In2GaP2As (C2)

This crystal was derived from Ga3P2As (C222; itself made from GaP by substitution) by replacing 66.7% of the Ga by In in an ordered pattern.

HSE06: hybrid DFT (our DFT code), gave the structure
r2SCAN: meta-GGA DFT (our DFT code), relaxed for itself
PET-OMAD-S+D3(BJ): machine-learned potential, relaxed for itself

Computing times, on virtual CPUs of a shared Intel Xeon server
Method | k-points | One run
HSE06 (our DFT code) | 3×3×3 | 2.2 min on 2 CPUs
r2SCAN (our DFT code) | 5×5×4 | 4.2 min on 2 CPUs
r2SCAN+D3(BJ)-ATM (our DFT code) | 5×5×4 | 4.4 min on 4 CPUs
OFR2 (VASP) | 5×5×4 | not given
r2SCANh (our DFT code) | 3×3×3 | 3.7 min on 2 CPUs
PET-OMAD-S+D3(BJ) | n/a | under 1 s on 1 CPU
One run is the wall time to compute the 12-atom cell from scratch, at fixed geometry with those k-points, plus any analysis of its bands, orbitals and charges, which differs between methods. Semilocal runs correct the energies, forces and stresses of HSE06 (our DFT code) and r2SCANh (our DFT code) for a coarse k-mesh, and a single run's time leaves them out.

The formation energy's elemental references include orthorhombic P. The HSE06 k-mesh is coarse, which can put its gap about 0.05 eV off.

The crystal is monoclinic, C2 (No. 5), with a = 17.434 Å, b = 5.834 Å, c = 5.817 Å, β = 90.1°. Its sites are P 2b (0, 0.480, 1/2), 2a (0, 0.022, 0), 4c (0.3393, 0.989, 0.017); In 4c (0.2477, 0.248, 0.239), 4c (0.0807, 0.746, 0.247); Ga 4c (0.0782, 0.255, 0.753); As 4c (0.1619, 0.010, 0.518).

Property | Method and value
Band gap (eV) | HSE06 gives 1.32, r2SCAN gives 0.98
Formation energy (eV/atom) | HSE06 gives −0.379, r2SCAN gives −0.404, PET-OMAD-S+D3(BJ) gives −0.198
Volume per atom (Å³) | HSE06 gives 24.65, r2SCAN gives 24.62, PET-OMAD-S+D3(BJ) gives 23.66
Bulk modulus (GPa) | PET-OMAD-S+D3(BJ) gives 69

In HSE06 the gap is direct. PBEsol+D3 in the program GPAW disagrees on the band gap, giving 0.46 eV. PBEsol in our DFT code disagrees on the band gap, giving 0.51 eV. The tight-binding model GFN1-xTB has no result, as it failed a test of convergence.

At 0 K, HSE06 finds no imaginary vibration at the zone centre. Its HSE06 energy of mixing from Ga3P2As and In3P2As in the C222 structure is +13 meV/atom.